Orthorhombic WMo5C6 from first principles

The starting structure is that of MoC (P-6m2), with 1/6 of the Mo replaced by W in one ordered arrangement.

The geometry is from PBEsol (VASP, 520 eV cutoff) under symmetry constraints. Values from the machine-learned potential MACE-MPA-0 and TPSS (VASP) follow a separate relaxation.

Computing times, on virtual CPUs of a shared server
Method | k-points | One run
PBEsol (VASP) | 10×5×10 | 3.5 min on 2 CPUs
TPSS (VASP) | 10×5×10 | 3.2 min on 6 CPUs
MACE-MPA-0 | n/a | under 1 s on 1 CPU
One run is the wall time to compute the 12-atom cell from scratch, at fixed geometry with those k-points, plus any analysis of its bands, orbitals and charges, which differs between methods.

The density of states is a broadened average over interpolated bands, and can be 20% or more from the value at the Fermi level itself. The formation energy's elemental references include diamond-cubic C. The k-mesh alone can make changes of about 3% in the density of states, so its trend here is hardly resolved.

{"space_group": "Amm2 (No. 38)", "abc_angstrom": [5.622, 2.898, 15.029], "angles": [90, 90, 90], "sites": [["C", "4c", 0.2496, 0, 0.5556], ["C", "4c", 0.25, 0, 0.2221], ["C", "4c", 0.2496, 0, 0.8888], ["Mo", "2a", 0, 0, 0], ["Mo", "2b", 0.5, 0, 0.9998], ["Mo", "2a", 0, 0, 0.6668], ["Mo", "2a", 0, 0, 0.3334], ["Mo", "2b", 0.5, 0, 0.3339], ["W", "2b", 0.5, 0, 0.6664]]}

Formation energy (eV/atom): PBEsol gives −0.226, MACE-MPA-0 gives −0.091
Volume per atom (Å³): PBEsol gives 10.20, MACE-MPA-0 gives 10.28, TPSS gives 10.41
Bulk modulus (GPa): MACE-MPA-0 gives 385
Density of states within 0.4 eV of E_F (states/eV per atom): PBEsol gives 0.21, TPSS gives 0.21

It has no band gap in PBEsol, and the states at the Fermi level are mainly Mo d.

At 0 K, MACE-MPA-0 finds no imaginary vibration in a supercell of 24 atoms.